Relaxed structures: GeSi7

One point defect at a time was put into GeSi7: Ge interstitial; Cu interstitial; O interstitial. The perfect cell has 32 atoms. Its lattice was held, and the atoms relaxed.

A neutral Ge interstitial in GeSi7 (R3m), 32-atom cell, relaxed in PBEsol (Quantum ESPRESSO):
33
Lattice="0 0 -7.7215 0 -6.687 3.8607 -12.5946 2.229 -3.8607" pbc="T T T"
Si -10.912 1.104 -9.551
Si -10.941 -2.241 -7.7
Ge -4.591 -0.05 -7.688
Si -6.999 0 -7.738
Ge -6.435 -2.668 -6.961
Si -0.663 -1.127 -5.758
Si -7.876 -0.978 -5.76
Si -8.515 -3.386 -5.718
Ge -4.474 -3.385 -5.718
Si -10.221 -1.159 -5.737
Si -11.004 1.066 -5.707
Ge -4.615 -0.004 -3.854
Si -7.808 -4.484 -3.815
Si -0.697 -4.472 -3.836
Si -10.912 -2.311 -3.801
Si -3.789 -2.225 -3.796
Si -1.456 -2.241 -3.841
Si -7.006 -0.036 -3.799
Si -10.153 -4.542 -3.714
Si -3.789 -5.579 -1.92
Si -1.446 -5.59 -1.9
Si -6.999 -3.329 -1.938
Ge -4.591 -3.347 -1.87
Si -10.176 -1.129 -1.905
Si -7.83 -1.132 -1.901
Si -0.711 -1.117 -1.926
Si -7.876 -4.553 -0.102
Si -0.663 -4.48 0.027
Si -1.361 -2.233 0.007
Si -10.221 -4.482 0.066
Si -3.668 -2.26 0.054
Si -3.789 -5.63 1.959
Si -1.456 -5.584 1.951

A neutral Cu interstitial in GeSi7 (R3m), 32-atom cell, relaxed in PBEsol (Quantum ESPRESSO):
{"group": "R3m", "cell": {"a": 7.721, "c": 37.784}, "sites": [["Cu", "3a", 0, 0, 0.9975], ["Ge", "3a", 0, 0, 0.3752], ["Ge", "9b", 0.0048, 0.5024, 0.3753], ["Si", "3a", 0, 0, 0.0637], ["Si", "3a", 0, 0, 0.126], ["Si", "3a", 0, 0, 0.3118], ["Si", "3a", 0, 0, 0.5605], ["Si", "3a", 0, 0, 0.6223], ["Si", "3a", 0, 0, 0.813], ["Si", "3a", 0, 0, 0.8753], ["Si", "9b", 0.0004, 0.5002, 0.813], ["Si", "9b", 0.0004, 0.5002, 0.5624], ["Si", "9b", 0.0018, 0.5009, 0.8752], ["Si", "9b", 0.0019, 0.5009, 0.0641], ["Si", "9b", 0.0074, 0.5037, 0.3111], ["Si", "9b", 0.1667, 0.3334, 0.4594], ["Si", "9b", 0.1674, 0.3349, 0.9579]]}

A neutral O interstitial in GeSi7 (R3m), 32-atom cell, relaxed in PBEsol (Quantum ESPRESSO):
33
Lattice="0 0 -7.7215 0 -6.687 3.8607 -12.5946 2.229 -3.8607" pbc="T T T"
Si -10.951 1.118 -9.63
Si -10.998 -2.24 -7.705
Ge -4.723 0.005 -7.708
Si -7.111 -0.234 -7.522
Si -6.981 -3.325 -6.136
Ge -4.622 -3.28 -5.88
Si -0.714 -1.105 -5.808
Si -10.252 -1.165 -5.742
Si -11.034 1.067 -5.723
Si -7.908 -1.273 -5.602
O -7.434 -4.618 -5.219
Si -0.756 -4.457 -3.853
Si -3.847 -2.203 -3.912
Si -1.504 -2.22 -3.882
Ge -4.696 0.015 -3.862
Si -10.28 -4.506 -3.769
Si -11.016 -2.264 -3.805
Si -7.091 0.042 -3.826
Si -7.961 -4.755 -3.662
Si -7.046 -3.275 -2.136
Ge -4.653 -3.333 -1.988
Si -3.863 -5.572 -1.933
Si -1.518 -5.574 -1.921
Si -10.213 -1.121 -1.904
Si -7.862 -1.08 -1.89
Si -0.769 -1.126 -1.927
Si -7.849 -4.414 -0.277
Si -3.815 -2.189 -0.075
Si -10.191 -4.453 0.004
Si -0.771 -4.478 0.031
Si -1.495 -2.235 -0.006
Si -3.911 -5.549 1.937
Si -1.56 -5.588 1.959
